Relaxed structures: NaBa4B3N6

In NaBa4B3N6, one N atom in 12 was replaced by C, O or P. All runs used one cell of 28 atoms, in which the atoms and the lattice relaxed.

NaBa4B3N6 (Im-3m), relaxed in r2SCAN+D4:
{"group": "Im-3m", "cell": {"a": 7.888}, "sites": [["B", "6b", 0, 0, 0.5], ["Ba", "8c", 0.25, 0.25, 0.25], ["N", "12e", 0, 0, 0.3293], ["Na", "2a", 0, 0, 0]]}

NaBa4B3N6 (Im-3m), relaxed in HSE06:
{"group": "Im-3m", "cell": {"a": 7.907}, "sites": [["B", "6b", 0, 0, 0.5], ["Ba", "8c", 0.25, 0.25, 0.25], ["N", "12e", 0, 0, 0.33], ["Na", "2a", 0, 0, 0]]}

C substituting for N in NaBa4B3N6 (Im-3m), 1 in 12, spin-polarized, relaxed in r2SCAN:
{"group": "P4mm", "cell": {"a": 7.942, "c": 7.929}, "sites": [["B", "1a", 0, 0, 0.5188], ["B", "1b", 0.5, 0.5, 0.9982], ["B", "2c", 0, 0.5, 0.4988], ["B", "2c", 0, 0.5, 0.9975], ["Ba", "4d", 0.2504, 0.2504, 0.7488], ["Ba", "4d", 0.2515, 0.2515, 0.2473], ["C", "1a", 0, 0, 0.3365], ["N", "1a", 0, 0, 0.6876], ["N", "1b", 0.5, 0.5, 0.1683], ["N", "1b", 0.5, 0.5, 0.8285], ["N", "4e", 0, 0.3303, 0.9974], ["N", "4f", 0.1699, 0.5, 0.4991], ["Na", "1a", 0, 0, 0], ["Na", "1b", 0.5, 0.5, 0.4993]]}

C substituting for N in NaBa4B3N6 (Im-3m), 1 in 12, spin-polarized, relaxed in PBEsol:
{"group": "P4mm", "cell": {"a": 7.86, "c": 7.854}, "sites": [["B", "1a", 0, 0, 0.5173], ["B", "1b", 0.5, 0.5, 0.9984], ["B", "2c", 0, 0.5, 0.4989], ["B", "2c", 0, 0.5, 0.9975], ["Ba", "4d", 0.2501, 0.2501, 0.7488], ["Ba", "4d", 0.251, 0.251, 0.2478], ["C", "1a", 0, 0, 0.3329], ["N", "1a", 0, 0, 0.6886], ["N", "1b", 0.5, 0.5, 0.1708], ["N", "1b", 0.5, 0.5, 0.8265], ["N", "4e", 0, 0.3279, 0.9974], ["N", "4f", 0.1723, 0.5, 0.4992], ["Na", "1a", 0, 0, 0.0005], ["Na", "1b", 0.5, 0.5, 0.4994]]}

C substituting for N in NaBa4B3N6 (Im-3m), 1 in 12, spin-polarized, relaxed in r2SCAN+D4:
{"group": "P4mm", "cell": {"a": 7.917, "c": 7.904}, "sites": [["B", "1a", 0, 0, 0.5188], ["B", "1b", 0.5, 0.5, 0.9982], ["B", "2c", 0, 0.5, 0.4987], ["B", "2c", 0, 0.5, 0.9975], ["Ba", "4d", 0.2504, 0.2504, 0.7488], ["Ba", "4d", 0.2514, 0.2514, 0.2473], ["C", "1a", 0, 0, 0.336], ["N", "1a", 0, 0, 0.688], ["N", "1b", 0.5, 0.5, 0.1688], ["N", "1b", 0.5, 0.5, 0.8282], ["N", "4e", 0, 0.3299, 0.9975], ["N", "4f", 0.1703, 0.5, 0.499], ["Na", "1a", 0, 0, 0], ["Na", "1b", 0.5, 0.5, 0.4992]]}

C substituting for N in NaBa4B3N6 (Im-3m), 1 in 12, spin-polarized, relaxed in HSE06:
{"group": "P4mm", "cell": {"a": 7.938, "c": 7.922}, "sites": [["B", "1a", 0, 0, 0.5186], ["B", "1b", 0.5, 0.5, 0.9983], ["B", "2c", 0, 0.5, 0.4988], ["B", "2c", 0, 0.5, 0.9975], ["Ba", "4d", 0.2506, 0.2506, 0.749], ["Ba", "4d", 0.2516, 0.2516, 0.2473], ["C", "1a", 0, 0, 0.3359], ["N", "1a", 0, 0, 0.6868], ["N", "1b", 0.5, 0.5, 0.1682], ["N", "1b", 0.5, 0.5, 0.8289], ["N", "4e", 0, 0.3307, 0.9974], ["N", "4f", 0.1696, 0.5, 0.4991], ["Na", "1a", 0, 0, 0.0002], ["Na", "1b", 0.5, 0.5, 0.4995]]}

O substituting for N in NaBa4B3N6 (Im-3m), 1 in 12, relaxed in r2SCAN:
{"group": "P4mm", "cell": {"a": 7.938, "c": 7.879}, "sites": [["B", "1a", 0, 0, 0.4982], ["B", "1b", 0.5, 0.5, 0.0008], ["B", "2c", 0, 0.5, 0.0022], ["B", "2c", 0, 0.5, 0.4994], ["Ba", "4d", 0.2529, 0.2529, 0.7516], ["Ba", "4d", 0.2552, 0.2552, 0.2479], ["N", "1a", 0, 0, 0.6642], ["N", "1b", 0.5, 0.5, 0.1722], ["N", "1b", 0.5, 0.5, 0.8302], ["N", "4e", 0, 0.3298, 0.0022], ["N", "4f", 0.17, 0.5, 0.4995], ["Na", "1a", 0, 0, 0.9918], ["Na", "1b", 0.5, 0.5, 0.5024], ["O", "1a", 0, 0, 0.3318]]}

O substituting for N in NaBa4B3N6 (Im-3m), 1 in 12, relaxed in PBEsol:
{"group": "P4mm", "cell": {"a": 7.864, "c": 7.793}, "sites": [["B", "1a", 0, 0, 0.4973], ["B", "1b", 0.5, 0.5, 0.0006], ["B", "2c", 0, 0.5, 0.0023], ["B", "2c", 0, 0.5, 0.4994], ["Ba", "4d", 0.2526, 0.2526, 0.7515], ["Ba", "4d", 0.2555, 0.2555, 0.248], ["N", "1a", 0, 0, 0.666], ["N", "1b", 0.5, 0.5, 0.1745], ["N", "1b", 0.5, 0.5, 0.8274], ["N", "4e", 0, 0.3276, 0.0024], ["N", "4f", 0.1722, 0.5, 0.4995], ["Na", "1a", 0, 0, 0.9939], ["Na", "1b", 0.5, 0.5, 0.503], ["O", "1a", 0, 0, 0.3284]]}

O substituting for N in NaBa4B3N6 (Im-3m), 1 in 12, relaxed in r2SCAN+D4:
{"group": "P4mm", "cell": {"a": 7.911, "c": 7.856}, "sites": [["B", "1a", 0, 0, 0.4974], ["B", "1b", 0.5, 0.5, 0.0009], ["B", "2c", 0, 0.5, 0.0022], ["B", "2c", 0, 0.5, 0.4995], ["Ba", "4d", 0.2528, 0.2528, 0.7516], ["Ba", "4d", 0.2551, 0.2551, 0.2481], ["N", "1a", 0, 0, 0.6638], ["N", "1b", 0.5, 0.5, 0.1726], ["N", "1b", 0.5, 0.5, 0.8298], ["N", "4e", 0, 0.3294, 0.0022], ["N", "4f", 0.1705, 0.5, 0.4997], ["Na", "1a", 0, 0, 0.9923], ["Na", "1b", 0.5, 0.5, 0.5024], ["O", "1a", 0, 0, 0.3306]]}

P substituting for N in NaBa4B3N6 (Im-3m), 1 in 12, relaxed in r2SCAN:
{"group": "P4mm", "cell": {"a": 8.047, "c": 8.041}, "sites": [["B", "1a", 0, 0, 0.5641], ["B", "1b", 0.5, 0.5, 0.9865], ["B", "2c", 0, 0.5, 0.4948], ["B", "2c", 0, 0.5, 0.9975], ["Ba", "4d", 0.25, 0.25, 0.7454], ["Ba", "4d", 0.2627, 0.2627, 0.2377], ["N", "1a", 0, 0, 0.7254], ["N", "1b", 0.5, 0.5, 0.1543], ["N", "1b", 0.5, 0.5, 0.8196], ["N", "4e", 0, 0.3321, 0.9978], ["N", "4f", 0.1684, 0.5, 0.4959], ["Na", "1a", 0, 0, 0.0032], ["Na", "1b", 0.5, 0.5, 0.5094], ["P", "1a", 0, 0, 0.3459]]}

P substituting for N in NaBa4B3N6 (Im-3m), 1 in 12, relaxed in PBEsol:
{"group": "P4mm", "cell": {"a": 7.964, "c": 7.964}, "sites": [["B", "1a", 0, 0, 0.5629], ["B", "1b", 0.5, 0.5, 0.988], ["B", "2c", 0, 0.5, 0.4946], ["B", "2c", 0, 0.5, 0.998], ["Ba", "4d", 0.2498, 0.2498, 0.745], ["Ba", "4d", 0.2627, 0.2627, 0.2376], ["N", "1a", 0, 0, 0.7266], ["N", "1b", 0.5, 0.5, 0.158], ["N", "1b", 0.5, 0.5, 0.8188], ["N", "4e", 0, 0.3297, 0.9982], ["N", "4f", 0.1708, 0.5, 0.4959], ["Na", "1a", 0, 0, 0.0039], ["Na", "1b", 0.5, 0.5, 0.5074], ["P", "1a", 0, 0, 0.3427]]}

P substituting for N in NaBa4B3N6 (Im-3m), 1 in 12, relaxed in r2SCAN+D4:
{"group": "P4mm", "cell": {"a": 8.022, "c": 8.012}, "sites": [["B", "1a", 0, 0, 0.5645], ["B", "1b", 0.5, 0.5, 0.9866], ["B", "2c", 0, 0.5, 0.4947], ["B", "2c", 0, 0.5, 0.9977], ["Ba", "4d", 0.25, 0.25, 0.7453], ["Ba", "4d", 0.2627, 0.2627, 0.2374], ["N", "1a", 0, 0, 0.7262], ["N", "1b", 0.5, 0.5, 0.1548], ["N", "1b", 0.5, 0.5, 0.8192], ["N", "4e", 0, 0.3317, 0.9979], ["N", "4f", 0.1688, 0.5, 0.4958], ["Na", "1a", 0, 0, 0.0038], ["Na", "1b", 0.5, 0.5, 0.5087], ["P", "1a", 0, 0, 0.3459]]}

P substituting for N in NaBa4B3N6 (Im-3m), 1 in 12, relaxed in HSE06:
{"group": "P4mm", "cell": {"a": 8.044, "c": 8.03}, "sites": [["B", "1a", 0, 0, 0.5629], ["B", "1b", 0.5, 0.5, 0.9871], ["B", "2c", 0, 0.5, 0.4951], ["B", "2c", 0, 0.5, 0.9971], ["Ba", "4d", 0.2501, 0.2501, 0.7459], ["Ba", "4d", 0.2625, 0.2625, 0.2383], ["N", "1a", 0, 0, 0.7239], ["N", "1b", 0.5, 0.5, 0.1547], ["N", "1b", 0.5, 0.5, 0.8204], ["N", "4e", 0, 0.3326, 0.9972], ["N", "4f", 0.168, 0.5, 0.4962], ["Na", "1a", 0, 0, 0.0021], ["Na", "1b", 0.5, 0.5, 0.5101], ["P", "1a", 0, 0, 0.3441]]}
